Tetragonal Sc3CoNi2 from first principles

This crystal was derived from Sc3CoPd2 (P4/mmm) by replacing Pd by Ni.

How was it computed?
PBEsol: plane-wave DFT (our DFT code), gave the structure
HSE06: hybrid DFT (our DFT code), relaxed for itself
LDA+SOC: plane-wave DFT (VASP), at the PBEsol geometry
SevenNet-0: machine-learned potential, relaxed for itself

Computing times, on virtual CPUs of a shared AMD EPYC server
Method | k-points | One run
PBEsol (our DFT code) | 12×12×4 | 51 s on 1 CPU
LDA+SOC (VASP) | 12×12×4 | not given
r2SCAN (our DFT code) | 12×12×4 | 49 s on 1 CPU
TASK (VASP) | 12×12×4 | not given
HSE06 (our DFT code) | 10×10×3 | 49 s on 8 CPUs
SevenNet-0 | n/a | under 1 s on 1 CPU
PBEsol+DMFT (w2dynamics) | 14×14×4 | not given
One run is the wall time to compute the 6-atom cell from scratch, at fixed geometry with those k-points, plus any analysis of its bands, orbitals and charges, which differs between methods. DMFT's k-points and times are for primitive cells, which can have fewer atoms, and one run covers its bands and all the iterations of its loop.

PBEsol: This metal's shear constants change too much with the k-mesh or smearing to give. HSE06 tends to make a metal's bands too wide and its moments too large, so a GGA is often nearer to measurement. The density of states is a broadened average over interpolated bands, and can be 20% or more from the value at the Fermi level itself. Bulk Sc3CoNi2 was computed with parallel spins. At its relaxed geometry under PBEsol, one antiparallel start ends within 15 meV per magnetic atom, so the true order is left open.

What does the calculation predict?
Formation energy (eV/atom): PBEsol gives −0.452, SevenNet-0 gives −0.492
Spin moment per atom (μB): PBEsol gives 0.05, HSE06 gives 0.25, LDA+SOC gives 0.02
Volume per atom (Å³): PBEsol gives 15.01, SevenNet-0 gives 15.63
Bulk modulus (GPa): PBEsol gives 121, SevenNet-0 gives 118
Density of states at E_F (states/eV per atom): PBEsol gives 0.61, HSE06 gives 0.39, LDA+SOC gives 0.67
Highest phonon at Γ (cm⁻¹): PBEsol gives 287, SevenNet-0 gives 210

It has no band gap in PBEsol, and the states at the Fermi level are mainly Sc d and Ni d. It has none in HSE06 either. Dynamical mean-field theory (PBEsol+DMFT in w2dynamics; U = 7.3 eV and J = 0.88 eV on Co d; U = 8.5 eV and J = 0.93 eV on Ni d) describes the paramagnet at 600 K. Such results depend on U and J. The paramagnet is a Fermi liquid. It has a mass enhancement of 1.3 and no large unscreened d moment.

What is known of its stability?
At 0 K, PBEsol finds no imaginary vibration at the zone centre.

Where are the atoms?
The crystal is tetragonal (P4/mmm). Its primitive cell in extended XYZ format, in Å:
6
Lattice="3.1062 0 0 0 3.1062 0 0 0 9.3324" pbc="T T T"
Sc 0 0 0
Sc 0 0 3.14
Sc 0 0 6.193
Co 1.553 1.553 4.666
Ni 1.553 1.553 1.553
Ni 1.553 1.553 7.779